Relaxed structures: AsP

In AsP, every P atom was replaced by B, N or Sb. Each began in the structure of AsP, and the atoms and the lattice relaxed within its symmetry.

AsP (Cmc21), relaxed in rev-vdW-DF2 (VASP):
{"group": "Cmc2_1", "cell": {"a": 3.558, "b": 10.773, "c": 4.376}, "sites": [["As", "4a", 0, 0.1367, 0.0669], ["P", "4a", 0, 0.3522, 0.9331]]}

AsP (Cmc21), relaxed in LDA (SIESTA):
{"group": "Cmc2_1", "cell": {"a": 3.588, "b": 10.503, "c": 4.103}, "sites": [["As", "4a", 0, 0.1323, 0.0567], ["P", "4a", 0, 0.3548, 0.9433]]}

AsN (Cmc21), relaxed in rev-vdW-DF2 (VASP):
{"group": "Cmc2_1", "cell": {"a": 2.975, "b": 10.147, "c": 3.938}, "sites": [["As", "4a", 0, 0.1428, 0.1065], ["N", "4a", 0, 0.3172, 0.8935]]}

AsN (Cmc21), relaxed in LDA (SIESTA):
{"group": "Cmc2_1", "cell": {"a": 2.992, "b": 9.815, "c": 3.682}, "sites": [["As", "4a", 0, 0.1363, 0.0924], ["N", "4a", 0, 0.3242, 0.9076]]}

AsSb (Cmc21), relaxed in rev-vdW-DF2 (VASP):
{"group": "Cmc2_1", "cell": {"a": 4.07, "b": 11.641, "c": 4.504}, "sites": [["As", "4a", 0, 0.1383, 0.0474], ["Sb", "4a", 0, 0.3676, 0.9526]]}

AsSb (Cmc21), relaxed in LDA (SIESTA):
{"group": "Cmc2_1", "cell": {"a": 4.036, "b": 11.438, "c": 4.358}, "sites": [["As", "4a", 0, 0.1407, 0.0424], ["Sb", "4a", 0, 0.3734, 0.9576]]}
